Relaxed structures: Mg2NiO3

In Mg2NiO3, every Ni atom was replaced by Co or Pd. Each began in the structure of Mg2NiO3, and the atoms and the lattice relaxed within its symmetry.

Mg2NiO3 (Immm), spin-polarized, relaxed in r2SCAN (VASP):
{"group": "Immm", "cell": {"a": 2.963, "b": 4.181, "c": 8.85}, "sites": [["Mg", "4i", 0, 0, 0.335], ["Ni", "2a", 0, 0, 0], ["O", "2d", 0, 0.5, 0], ["O", "4j", 0, 0.5, 0.3318]]}

Mg2NiO3 (Immm), spin-polarized, relaxed in PBEsol (VASP):
{"group": "Immm", "cell": {"a": 2.968, "b": 4.177, "c": 8.826}, "sites": [["Mg", "4i", 0, 0, 0.3356], ["Ni", "2a", 0, 0, 0], ["O", "2d", 0, 0.5, 0], ["O", "4j", 0, 0.5, 0.3331]]}

Mg2CoO3 (Immm), spin-polarized, not the ground state, relaxed in PBEsol (VASP):
{"group": "Immm", "cell": {"a": 2.966, "b": 4.207, "c": 8.886}, "sites": [["Co", "2a", 0, 0, 0], ["Mg", "4i", 0, 0, 0.3356], ["O", "2d", 0, 0.5, 0], ["O", "4j", 0, 0.5, 0.3312]]}

Mg2PdO3 (Immm), relaxed in PBEsol (VASP):
{"group": "Immm", "cell": {"a": 3.035, "b": 4.301, "c": 9.209}, "sites": [["Mg", "4i", 0, 0, 0.3351], ["O", "2d", 0, 0.5, 0], ["O", "4j", 0, 0.5, 0.3178], ["Pd", "2a", 0, 0, 0]]}

Mg2PdO3 (Immm), held on the lattice of Mg2NiO3, relaxed in r2SCAN (VASP):
{"group": "Immm", "cell": {"a": 2.963, "b": 4.182, "c": 8.851}, "sites": [["Mg", "4i", 0, 0, 0.335], ["O", "2d", 0, 0.5, 0], ["O", "4j", 0, 0.5, 0.3148], ["Pd", "2a", 0, 0, 0]]}

Mg2PdO3 (Immm), held on the lattice of Mg2NiO3, relaxed in PBEsol (VASP):
{"group": "Immm", "cell": {"a": 2.968, "b": 4.177, "c": 8.826}, "sites": [["Mg", "4i", 0, 0, 0.3356], ["O", "2d", 0, 0.5, 0], ["O", "4j", 0, 0.5, 0.3164], ["Pd", "2a", 0, 0, 0]]}
